Computed properties of Ba2BiI (R-3m)

The starting structure is a calculated one, made by putting other elements into a structure from the Materials Project or the Crystallography Open Database and relaxing it with the learned potential PET-OMat.

Method
The geometry is from r2SCAN (our DFT code, 500 eV cutoff) under symmetry constraints. Single-point runs followed with the hybrid HSE06 (our DFT code) and r2SCAN+D4+SOC (our DFT code). Values from PBEsol (our DFT code) follow a separate relaxation.

Computing times, on virtual CPUs of a shared AMD EPYC server
Method | k-points | One run
r2SCAN (our DFT code) | 7×7×7 | 32 s on 1 CPU
r2SCAN (VASP) | 7×7×7 | not given
PBEsol (our DFT code) | 7×7×7 | 25 s on 1 CPU
r2SCAN-L (VASP) | 7×7×7 | not given
r2SCAN+D4+SOC (our DFT code) | 7×7×7 | 68 s on 1 CPU
HISS (our DFT code) | 3×3×3 | 32 s on 1 CPU
HSE06 (our DFT code) | 3×3×3 | 25 s on 1 CPU
One run is the wall time to compute the 4-atom cell from scratch, at fixed geometry with those k-points, plus any analysis of its bands, orbitals and charges, which differs between methods. Semilocal runs correct the energies, forces and stresses of HISS (our DFT code) and HSE06 (our DFT code) for a coarse k-mesh, and a single run's time leaves them out.

The formation energy's elemental references include the I2 molecule. The HSE06 k-mesh is coarse, which can put its gap about 0.1 eV off.

Structure
The crystal is trigonal (R-3m). Its primitive cell in POSCAR format:
Ba2BiI
1.0
-2.5694 4.4503 0
2.5694 4.4503 0
-2.5694 -1.4834 -8.3025
I Ba Bi
1 2 1
Direct
0.5 0 0.5
0.2601 0.4799 0.2198
0.7399 0.5201 0.7802
0 0 0

Stability
At 0 K, PBEsol finds no imaginary vibration at the zone centre.

Properties
Property | r2SCAN | HSE06 | PBEsol | r2SCAN+D4+SOC
Band gap (eV) | 1.20 | 1.46 | 0.75 | 0.76
Formation energy (eV/atom) | −1.652 | n/a | −1.419 | n/a
Volume per atom (Å³) | 47.47 | n/a | 44.75 | n/a
Bulk modulus (GPa) | n/a | n/a | 21 | n/a
Harmonic-mean electron mass (m_e) | 0.403 | 0.395 | 0.351 | 0.390
Harmonic-mean hole mass (m_e) | 0.62 | 0.56 | 0.45 | 0.46
Shear modulus (GPa) | n/a | n/a | 12 | n/a
Debye temperature from elasticity (K) | n/a | n/a | 136 | n/a

In r2SCAN the gap is indirect; the valence edge is mainly Bi p; the conduction edge is mainly Ba d.